Relaxed structures: Ta2MoGa2

In Ta2MoGa2, a fraction x of the Ga atoms was replaced by Zn. Every composition used one cell of 10 atoms with 4 of these sites, and the atoms and the lattice relaxed.

Ta2MoGa2 (P4/mbm), relaxed in SG4 (VASP):
{"group": "P4/mbm", "cell": {"a": 6.697, "c": 3.516}, "sites": [["Ga", "4h", 0.1283, 0.3717, 0.5], ["Mo", "2b", 0, 0, 0.5], ["Ta", "4g", 0.174, 0.674, 0]]}

Ta4Mo2ZnGa3 (Amm2), relaxed in PBEsol (GPAW):
{"group": "Amm2", "cell": {"a": 3.494, "b": 9.523, "c": 9.471}, "sites": [["Ga", "2b", 0.5, 0, 0.1258], ["Ga", "4e", 0.5, 0.1284, 0.5013], ["Mo", "4e", 0.5, 0.2498, 0.2506], ["Ta", "2a", 0, 0, 0.3256], ["Ta", "2a", 0, 0, 0.6776], ["Ta", "4d", 0, 0.1737, 0.9973], ["Zn", "2b", 0.5, 0, 0.8726]]}

Ta4Mo2ZnGa3 (Amm2), relaxed in SG4 (VASP):
{"group": "Amm2", "cell": {"a": 3.486, "b": 9.51, "c": 9.458}, "sites": [["Ga", "2b", 0.5, 0, 0.1252], ["Ga", "4e", 0.5, 0.1274, 0.5009], ["Mo", "4e", 0.5, 0.2496, 0.2503], ["Ta", "2a", 0, 0, 0.3252], ["Ta", "2a", 0, 0, 0.6769], ["Ta", "4d", 0, 0.1747, 0.9985], ["Zn", "2b", 0.5, 0, 0.8732]]}

Ta2MoZnGa (Pmc21), relaxed in PBEsol (GPAW):
{"group": "Pmc2_1", "cell": {"a": 3.462, "b": 6.726, "c": 6.718}, "sites": [["Ga", "2b", 0.5, 0.3739, 0.1256], ["Mo", "2b", 0.5, 0.25, 0.5008], ["Ta", "2a", 0, 0.0701, 0.1766], ["Ta", "2a", 0, 0.4226, 0.8222], ["Zn", "2b", 0.5, 0.1228, 0.8749]]}

Ta2MoZnGa (Pmc21), relaxed in SG4 (VASP):
{"group": "Pmc2_1", "cell": {"a": 3.457, "b": 6.722, "c": 6.716}, "sites": [["Ga", "2b", 0.5, 0.3737, 0.1248], ["Mo", "2b", 0.5, 0.2503, 0.5003], ["Ta", "2a", 0, 0.0713, 0.1772], ["Ta", "2a", 0, 0.4246, 0.8226], ["Zn", "2b", 0.5, 0.1238, 0.8751]]}

Ta4Mo2Zn3Ga (Amm2), relaxed in PBEsol (GPAW):
{"group": "Amm2", "cell": {"a": 3.439, "b": 9.488, "c": 9.524}, "sites": [["Ga", "2b", 0.5, 0, 0.624], ["Mo", "4e", 0.5, 0.25, 0.7505], ["Ta", "2a", 0, 0, 0.1781], ["Ta", "2a", 0, 0, 0.8245], ["Ta", "4d", 0, 0.1795, 0.4981], ["Zn", "2b", 0.5, 0, 0.3744], ["Zn", "4e", 0.5, 0.1236, 0.0009]]}

Ta4Mo2Zn3Ga (Amm2), relaxed in SG4 (VASP):
{"group": "Amm2", "cell": {"a": 3.438, "b": 9.492, "c": 9.525}, "sites": [["Ga", "2b", 0.5, 0, 0.6236], ["Mo", "4e", 0.5, 0.2498, 0.7504], ["Ta", "2a", 0, 0, 0.1783], ["Ta", "2a", 0, 0, 0.8233], ["Ta", "4d", 0, 0.1791, 0.4988], ["Zn", "2b", 0.5, 0, 0.3749], ["Zn", "4e", 0.5, 0.1236, 0.0007]]}

Ta2MoZn2 (P4/mbm), unstable to distortion according to a learned potential, relaxed in PBEsol (GPAW):
{"group": "P4/mbm", "cell": {"a": 6.711, "c": 3.43}, "sites": [["Mo", "2b", 0, 0, 0.5], ["Ta", "4g", 0.1793, 0.6793, 0], ["Zn", "4h", 0.1231, 0.3769, 0.5]]}

Ta2MoZn2 (P4/mbm), unstable to distortion according to a learned potential, relaxed in SG4 (VASP):
{"group": "P4/mbm", "cell": {"a": 6.72, "c": 3.431}, "sites": [["Mo", "2b", 0, 0, 0.5], ["Ta", "4g", 0.1793, 0.6793, 0], ["Zn", "4h", 0.1231, 0.3769, 0.5]]}
